Relaxed structures: InGa2N3

In InGa2N3, every N atom was replaced by P or As. Each began in the structure of InGa2N3, and the atoms and the lattice relaxed within its symmetry.

InGa2N3 (P63mc), relaxed in r2SCAN (our DFT code):
{"group": "P6_3mc", "cell": {"a": 3.297, "c": 16.232}, "sites": [["Ga", "2b", "1/3", "2/3", 0.0052], ["Ga", "2b", "1/3", "2/3", 0.6624], ["In", "2b", "1/3", "2/3", 0.3337], ["N", "2b", "1/3", "2/3", 0.1251], ["N", "2b", "1/3", "2/3", 0.4678], ["N", "2b", "1/3", "2/3", 0.7808]]}

InGa2N3 (P63mc), relaxed in r2SCAN+D3(BJ)-ATM (our DFT code):
{"group": "P6_3mc", "cell": {"a": 3.289, "c": 16.2}, "sites": [["Ga", "2b", "1/3", "2/3", 0.0052], ["Ga", "2b", "1/3", "2/3", 0.6623], ["In", "2b", "1/3", "2/3", 0.3338], ["N", "2b", "1/3", "2/3", 0.1251], ["N", "2b", "1/3", "2/3", 0.4678], ["N", "2b", "1/3", "2/3", 0.7808]]}

InGa2N3 (P63mc), relaxed in PBEsol+D3 (SIESTA):
{"group": "P6_3mc", "cell": {"a": 3.291, "c": 16.259}, "sites": [["Ga", "2b", "1/3", "2/3", 0.0052], ["Ga", "2b", "1/3", "2/3", 0.6622], ["In", "2b", "1/3", "2/3", 0.3343], ["N", "2b", "1/3", "2/3", 0.1249], ["N", "2b", "1/3", "2/3", 0.4676], ["N", "2b", "1/3", "2/3", 0.7807]]}

InGa2P3 (P63mc), relaxed in r2SCAN+D3(BJ)-ATM (our DFT code):
{"group": "P6_3mc", "cell": {"a": 3.931, "c": 19.548}, "sites": [["Ga", "2b", "1/3", "2/3", 0.0037], ["Ga", "2b", "1/3", "2/3", 0.6635], ["In", "2b", "1/3", "2/3", 0.3346], ["P", "2b", "1/3", "2/3", 0.1247], ["P", "2b", "1/3", "2/3", 0.4647], ["P", "2b", "1/3", "2/3", 0.7837]]}

InGa2P3 (P63mc), relaxed in PBEsol+D3 (SIESTA):
{"group": "P6_3mc", "cell": {"a": 3.934, "c": 19.582}, "sites": [["Ga", "2b", "1/3", "2/3", 0.0035], ["Ga", "2b", "1/3", "2/3", 0.6635], ["In", "2b", "1/3", "2/3", 0.3348], ["P", "2b", "1/3", "2/3", 0.1247], ["P", "2b", "1/3", "2/3", 0.4645], ["P", "2b", "1/3", "2/3", 0.784]]}

InGa2As3 (P63mc), relaxed in r2SCAN+D3(BJ)-ATM (our DFT code):
{"group": "P6_3mc", "cell": {"a": 4.08, "c": 20.27}, "sites": [["As", "2b", "1/3", "2/3", 0.1248], ["As", "2b", "1/3", "2/3", 0.4643], ["As", "2b", "1/3", "2/3", 0.7842], ["Ga", "2b", "1/3", "2/3", 0.0034], ["Ga", "2b", "1/3", "2/3", 0.6637], ["In", "2b", "1/3", "2/3", 0.3345]]}

InGa2As3 (P63mc), relaxed in PBEsol+D3 (SIESTA):
{"group": "P6_3mc", "cell": {"a": 4.093, "c": 20.331}, "sites": [["As", "2b", "1/3", "2/3", 0.1248], ["As", "2b", "1/3", "2/3", 0.4641], ["As", "2b", "1/3", "2/3", 0.7846], ["Ga", "2b", "1/3", "2/3", 0.0031], ["Ga", "2b", "1/3", "2/3", 0.6637], ["In", "2b", "1/3", "2/3", 0.3347]]}
